Relaxed structures: Al6N5P

Biaxial strain was applied to Al6N5P in the (0001) plane. Positive strain is tensile. Indices refer to the conventional cell of the ordered crystal (P3m1). The atoms and the rest of the lattice relaxed, so that the only stress is the imposed one.

Al6N5P (P3m1), -2% biaxial strain in the (0001) plane, relaxed in PBEsol:
{"group": "P3m1", "cell": {"a": 3.14, "c": 16.118}, "sites": [["Al", "1a", 0, 0, 0.1376], ["Al", "1a", 0, 0, 0.5205], ["Al", "1a", 0, 0, 0.829], ["Al", "1b", "1/3", "2/3", 0.3664], ["Al", "1b", "1/3", "2/3", 0.6749], ["Al", "1b", "1/3", "2/3", 0.9832], ["N", "1a", 0, 0, 0.6383], ["N", "1a", 0, 0, 0.9469], ["N", "1b", "1/3", "2/3", 0.1014], ["N", "1b", "1/3", "2/3", 0.4843], ["N", "1b", "1/3", "2/3", 0.7927], ["P", "1a", 0, 0, 0.2847]]}

Al6N5P (P3m1), -1% biaxial strain in the (0001) plane, relaxed in PBEsol:
{"group": "P3m1", "cell": {"a": 3.172, "c": 15.961}, "sites": [["Al", "1a", 0, 0, 0.1381], ["Al", "1a", 0, 0, 0.5191], ["Al", "1a", 0, 0, 0.8287], ["Al", "1b", "1/3", "2/3", 0.3645], ["Al", "1b", "1/3", "2/3", 0.674], ["Al", "1b", "1/3", "2/3", 0.9834], ["N", "1a", 0, 0, 0.6382], ["N", "1a", 0, 0, 0.9479], ["N", "1b", "1/3", "2/3", 0.1029], ["N", "1b", "1/3", "2/3", 0.4836], ["N", "1b", "1/3", "2/3", 0.7931], ["P", "1a", 0, 0, 0.2863]]}

Al6N5P (P3m1), +1% biaxial strain in the (0001) plane, relaxed in PBEsol:
{"group": "P3m1", "cell": {"a": 3.236, "c": 15.753}, "sites": [["Al", "1a", 0, 0, 0.1367], ["Al", "1a", 0, 0, 0.5184], ["Al", "1a", 0, 0, 0.8278], ["Al", "1b", "1/3", "2/3", 0.3637], ["Al", "1b", "1/3", "2/3", 0.6732], ["Al", "1b", "1/3", "2/3", 0.9824], ["N", "1a", 0, 0, 0.6392], ["N", "1a", 0, 0, 0.9488], ["N", "1b", "1/3", "2/3", 0.1036], ["N", "1b", "1/3", "2/3", 0.4845], ["N", "1b", "1/3", "2/3", 0.7941], ["P", "1a", 0, 0, 0.2877]]}

Al6N5P (P3m1), +2% biaxial strain in the (0001) plane, relaxed in PBEsol:
{"group": "P3m1", "cell": {"a": 3.268, "c": 15.634}, "sites": [["Al", "1a", 0, 0, 0.1362], ["Al", "1a", 0, 0, 0.5179], ["Al", "1a", 0, 0, 0.8274], ["Al", "1b", "1/3", "2/3", 0.363], ["Al", "1b", "1/3", "2/3", 0.6728], ["Al", "1b", "1/3", "2/3", 0.9819], ["N", "1a", 0, 0, 0.6397], ["N", "1a", 0, 0, 0.9492], ["N", "1b", "1/3", "2/3", 0.104], ["N", "1b", "1/3", "2/3", 0.485], ["N", "1b", "1/3", "2/3", 0.7946], ["P", "1a", 0, 0, 0.2884]]}

Al6N5P (P3m1), +2% biaxial strain in the (0001) plane, other dimensions held, relaxed in PBEsol:
{"group": "P3m1", "cell": {"a": 3.268, "c": 15.861}, "sites": [["Al", "1a", 0, 0, 0.1368], ["Al", "1a", 0, 0, 0.5183], ["Al", "1a", 0, 0, 0.8278], ["Al", "1b", "1/3", "2/3", 0.3634], ["Al", "1b", "1/3", "2/3", 0.6732], ["Al", "1b", "1/3", "2/3", 0.9824], ["N", "1a", 0, 0, 0.6391], ["N", "1a", 0, 0, 0.9487], ["N", "1b", "1/3", "2/3", 0.1036], ["N", "1b", "1/3", "2/3", 0.4843], ["N", "1b", "1/3", "2/3", 0.794], ["P", "1a", 0, 0, 0.2884]]}
